Computed properties of YScIn2N4 (Cmmm)

The starting structure is that of ScN (Fm-3m), with 1/2 of the Sc replaced by In and 1/4 of the Sc replaced by Y in one ordered arrangement.

HSE06: hybrid DFT (our DFT code), gave the structure
r2SCAN: meta-GGA DFT (our DFT code), relaxed for itself
RPA@r2SCAN: random-phase approximation (VASP), at the HSE06 geometry

Computing times, on virtual CPUs of a shared AMD EPYC server
Method | k-points | One run
HSE06 (our DFT code) | 7×7×11 | 53 s on 6 CPUs
r2SCAN (our DFT code) | 7×7×12 | 62 s on 1 CPU
SCAN (VASP) | 7×7×12 | not given
TM (VASP) | 7×7×12 | not given
RPA@r2SCAN (VASP) | n/a | not given
One run is the wall time to compute the 8-atom cell from scratch, at fixed geometry with those k-points, plus any analysis of its bands, orbitals and charges, which differs between methods. The RPA's time for a cell covers about twenty starts of its program, on the primitive cell and several k-meshes, which count as one run.

The RPA's numerical error is about 5 meV per atom in a crystal with a clear gap and 15 in one without, or at times three times that, so it doesn't resolve smaller differences.

data_YScIn2N4
_symmetry_space_group_name_H-M 'Cmmm'
_symmetry_Int_Tables_number 65
_cell_length_a 6.599
_cell_length_b 9.351
_cell_length_c 3.299
_cell_angle_alpha 90
_cell_angle_beta 90
_cell_angle_gamma 90
loop_
_atom_site_label
_atom_site_fract_x
_atom_site_fract_y
_atom_site_fract_z
N1 0.2392 0 0
N2 0 0.2437 0.5
Sc1 0 0 0.5
Y1 0 0.5 0.5
In1 0.25 0.25 0

Band gap (eV): HSE06 gives 0.96, r2SCAN gives 0.43
Formation energy (eV/atom): HSE06 gives −0.801, r2SCAN gives −0.957, RPA@r2SCAN gives −0.910
Volume per atom (Å³): HSE06 gives 12.72, r2SCAN gives 12.85

In HSE06 the gap is indirect. Local-orbital PBEsol in the program SIESTA disagrees on the band gap, giving 0.00 eV. rVV10 in the program Quantum ESPRESSO disagrees on the band gap, giving 0.00 eV.

At 0 K, HSE06 finds no imaginary vibration at the zone centre.